Relaxed structures: Sb

One point defect at a time was put into strained Sb: Sb vacancy; N interstitial. The perfect cell has 32 atoms. Its lattice was held, and the atoms relaxed.

Sb (R-3m), under -2% of biaxial strain in the (0001) plane, relaxed in PBEsol (VASP):
{"group": "R-3m", "cell": {"a": 4.24, "c": 11.3}, "sites": [["Sb", "6c", 0, 0, 0.2632]]}

A neutral Sb vacancy in Sb (R-3m), under -2% of biaxial strain in the (0001) plane, 32-atom cell, relaxed in PBEsol (VASP):
{"group": "R3m", "cell": {"a": 16.959, "c": 11.3}, "sites": [["Sb", "3a", 0, 0, 0.2588], ["Sb", "9b", 0.0017, 0.5009, 0.2628], ["Sb", "9b", 0.084, 0.1679, 0.398], ["Sb", "9b", 0.0857, 0.1714, 0.9358], ["Sb", "9b", 0.1426, 0.0713, 0.6055], ["Sb", "9b", 0.1679, 0.084, 0.0709], ["Sb", "9b", 0.1699, 0.3398, 0.0766], ["Sb", "18c", 0.0816, 0.4145, 0.9275], ["Sb", "18c", 0.0901, 0.4208, 0.3984]]}

A neutral N interstitial in Sb (R-3m), under -2% of biaxial strain in the (0001) plane, 32-atom cell, relaxed in PBEsol (VASP):
{"group": "R3m", "cell": {"a": 16.959, "c": 11.3}, "sites": [["N", "3a", 0, 0, 0.3582], ["Sb", "3a", 0, 0, 0.1755], ["Sb", "3a", 0, 0, 0.7632], ["Sb", "9b", 0.0011, 0.5005, 0.7664], ["Sb", "9b", 0.0101, 0.5051, 0.2331], ["Sb", "9b", 0.0734, 0.1469, 0.4234], ["Sb", "9b", 0.0835, 0.1669, 0.9041], ["Sb", "9b", 0.1695, 0.0848, 0.5771], ["Sb", "9b", 0.1838, 0.0919, 0.0802], ["Sb", "18c", 0.0826, 0.4144, 0.4335], ["Sb", "18c", 0.0854, 0.4179, 0.9063]]}
